Computed properties of FeNi9Zn2 (P4/mmm)

FeNi9Zn2 was modelled from FePt9Cu2 (P4/mmm) by replacing Pt by Ni, then replacing Cu by Zn.

VASP relaxed the cell in r2SCAN, with PBE PAW potentials (Fe, Ni, Zn), a 520 eV cutoff, Gaussian smearing of 0.1 eV. That geometry also served for TM (VASP). A copy was also relaxed with PBEsol (VASP) and the machine-learned potential PET-OMat-S.

Computing times, on virtual CPUs of a shared AMD EPYC server
Method | k-points | One run
r2SCAN (VASP) | 9×9×3 | not given
PBEsol (VASP) | 9×9×3 | not given
TM (VASP) | 9×9×3 | not given
PET-OMat-S | n/a | under 1 s on 1 CPU
PBEsol+DMFT (w2dynamics) | 10×10×4 | 18 min on 16 CPUs
One run is the wall time to compute the 12-atom cell from scratch, at fixed geometry with those k-points, plus any analysis of its bands, orbitals and charges, which differs between methods. DMFT's k-points and times are for primitive cells, which can have fewer atoms, and one run covers its bands and all the iterations of its loop.

r2SCAN tends to overstate a metal's moments. Optical values are for the mean permittivity over polarisations, from direct transitions, broadened by 0.1 eV or more, and lack excitons, local fields and phonons. They have a k-mesh of their own (12×12×4), which can leave them a few per cent off. Free electrons have Gaussian fillings of 0.2 eV here, and an assumed damping of 0.1 eV. In tests on known metals, the reflectance of orange or red light was typically 5 points off, but up to 30 in coloured ones such as copper and gold. In tests on known crystals, the index and extinction at 193 nm were typically 0.1 off, and at times 0.6. TM is Tao and Mo's meta-GGA, which comes from an expansion of the density matrix. The spins were started parallel, and another order may lie lower.

Formation energy (eV/atom): r2SCAN gives −0.119, PBEsol gives −0.114, PET-OMat-S gives −0.115
Spin moment per atom (μB): r2SCAN gives 0.65, PBEsol gives 0.51, TM gives 0.60
Volume per atom (Å³): r2SCAN gives 10.98, PBEsol gives 10.78, PET-OMat-S gives 11.22
Reflectance at 589 nm (%): r2SCAN gives 69.8, PBEsol gives 69.7
Refractive index at 589 nm: r2SCAN gives 2.39, PBEsol gives 2.22
Extinction coefficient at 193 nm: r2SCAN gives 1.91, PBEsol gives 1.88
Bulk modulus (GPa): PET-OMat-S gives 176

It has no band gap in r2SCAN, and the states at the Fermi level are mainly Ni d. Dynamical mean-field theory (PBEsol+DMFT in w2dynamics; U = 6.6 eV and J = 0.82 eV on Fe d; U = 8.5 eV and J = 0.93 eV on Ni d) describes the paramagnet at 600 K. Such results depend on U and J. The paramagnet is a metal whose carriers scatter off the localised d electrons of Fe, so no mass enhancement is given. It has unscreened d moments of up to 2.4 μB.

At 0 K, PET-OMat-S finds no imaginary vibration in a supercell of 48 atoms.

The crystal is tetragonal (P4/mmm). Its primitive cell in extended XYZ format, in Å:
12
Lattice="0 3.534 0 0 0 3.534 10.5506 0 0" pbc="T T T"
Fe 0 0 0
Zn 3.513 0 0
Zn 7.037 0 0
Ni 0 1.767 1.767
Ni 5.275 0 1.767
Ni 5.275 1.767 0
Ni 3.501 1.767 1.767
Ni 7.05 1.767 1.767
Ni 1.721 0 1.767
Ni 8.83 0 1.767
Ni 1.721 1.767 0
Ni 8.83 1.767 0